Relaxed structures: MgCr2O4

One point defect at a time was put into MgCr2O4: O vacancy; Mg vacancy; Cr vacancy. The perfect cell has 28 atoms. Its lattice was held, and the atoms relaxed.

A neutral Mg vacancy in MgCr2O4 (I41/amd), 28-atom cell, spin-polarized, relaxed in r2SCAN (VASP):
{"group": "P-4m2", "cell": {"a": 5.925, "c": 8.258}, "sites": [["Cr", "4j", 0, 0.2495, 0.6255], ["Cr", "4k", 0.2435, 0.5, 0.8773], ["Mg", "1c", 0.5, 0.5, 0.5], ["Mg", "2g", 0, 0.5, 0.244], ["O", "4j", 0, 0.2264, 0.3831], ["O", "4j", 0, 0.2912, 0.8618], ["O", "4k", 0.2275, 0.5, 0.6341], ["O", "4k", 0.2773, 0.5, 0.1146]]}
